Mo2CoNi (Pmmm)

Mo2CoNi was built from Fe2CoNi (Pmmm; itself made from NiFe by substitution) by replacing Fe by Mo.

How was it computed?
The geometry is from PBEsol (VASP, 500 eV cutoff) under symmetry constraints. Values from the machine-learned potential PET-OMat-S follow a separate relaxation.

Computing times, on virtual CPUs of a shared server
Method | k-points | One run
PBEsol (VASP) | 15×11×7 | 2.3 min on 2 CPUs
r2SCAN+rVV10 (VASP) | 15×11×7 | 5.5 min on 6 CPUs
PET-OMat-S | n/a | under 1 s on 1 CPU
One run is the wall time to compute the 4-atom cell from scratch, at fixed geometry with those k-points, plus any analysis of its bands, orbitals and charges, which differs between methods.

The density of states is a broadened average over interpolated bands, and can be 20% or more from the value at the Fermi level itself. The properties listed below are for a state with no moment on Co or Ni. The Fermi velocity is from interpolated bands, which at times puts it 10 to 20% too low.

Where are the atoms?
The crystal is orthorhombic (Pmmm). Its primitive cell in POSCAR format:
Mo2CoNi
1.0
2.6173 0 0
0 3.6944 0
0 0 5.2164
Mo Co Ni
2 1 1
Direct
0 0 0.7538
0 0 0.2462
0.5 0.5 0
0.5 0.5 0.5

What does the calculation predict?
Formation energy (eV/atom): PBEsol gives −0.014, PET-OMat-S gives 0.015
Volume per atom (Å³): PBEsol gives 12.61, PET-OMat-S gives 13.01
Bulk modulus (GPa): PET-OMat-S gives 238
Density of states at E_F (states/eV per atom): PBEsol gives 0.76
Mean Fermi velocity (10⁵ m/s): PBEsol gives 3.2

It has no band gap in PBEsol, and the states at the Fermi level are mainly Mo d, Co d and Ni d. With 20×14×10 k-points in place of 15×11×7, PBEsol gives a mean Fermi velocity of 3.7 × 10⁵ m/s. The force field EAM has no result, as it relaxes the crystal to another structure.

What is known of its stability?
At 0 K, PET-OMat-S finds no imaginary vibration in a supercell of 64 atoms.